Crystal record: Ag2CdSiSe4 (I-42m)

This crystal was built from Ag2CdSnSe4 (I-42m) by replacing Sn by Si.

Method
We optimised the atoms and lattice with plane-wave r2SCAN in our DFT code, keeping the symmetry. We then ran the hybrid HSE06 (our DFT code) on the result.

Computing times, on virtual CPUs of a shared AMD EPYC server
Method | k-points | One run
r2SCAN (our DFT code) | 9×9×9 | 3.6 min on 1 CPU
HLE17 (VASP) | 9×9×9 | not given
HISS (our DFT code) | 5×5×5 | 69 s on 4 CPUs
HSE06 (our DFT code) | 9×9×9 | 93 s on 16 CPUs
One run is the wall time to compute the 8-atom cell from scratch, at fixed geometry with those k-points, plus any analysis of its bands, orbitals and charges, which differs between methods.

For the thermal conductivity, force constants were fitted to randomly displaced supercells, with k-meshes of their own, for the phonons' Boltzmann equation with three-phonon, four-phonon and isotope scattering. The crystal is perfect, ordered and at its 0 K volume, and conduction and scattering by electrons are left out. With r2SCAN or PBEsol, half of about 90 measured crystals came within a fifth and nine in ten within a factor of 2, not counting the softest and most anharmonic, for which no value is given. Heat that tunnels between modes is added, by Wigner's formula. A learned potential lacks long-range dipole forces, and is typically 10 to 25% from DFT.

Structure
The crystal is tetragonal (I-42m). Its primitive cell in POSCAR format:
Ag2CdSiSe4
1.0
-2.9165 2.9165 6.0469
2.9165 -2.9165 6.0469
2.9165 2.9165 -6.0469
Se Ag Cd Si
4 2 1 1
Direct
0.1639 0.6063 0
0.3937 0.3937 0.5577
0.6063 0.1639 0
0.8361 0.8361 0.4423
0.25 0.75 0.5
0.75 0.25 0.5
0 0 0
0.5 0.5 0

Properties
Property | Method and value
Band gap (eV) | r2SCAN gives 0.78, HSE06 gives 1.36
Formation energy (eV/atom) | r2SCAN gives −0.438
Volume per atom (Å³) | r2SCAN gives 25.72
Mean lattice thermal conductivity at 300 K (W/(m K)) | r2SCAN gives 0.543

In r2SCAN the valence edge is mainly Se p and Ag d. Rev-vdW-DF2 in the program VASP disagrees on the band gap, giving 0.25 eV. PBEsol in our DFT code disagrees on the band gap, giving 0.31 eV.

Stability
At 0 K, r2SCAN finds no imaginary vibration at the zone centre, though PBEsol in our DFT code finds a vibration that is very soft or unstable.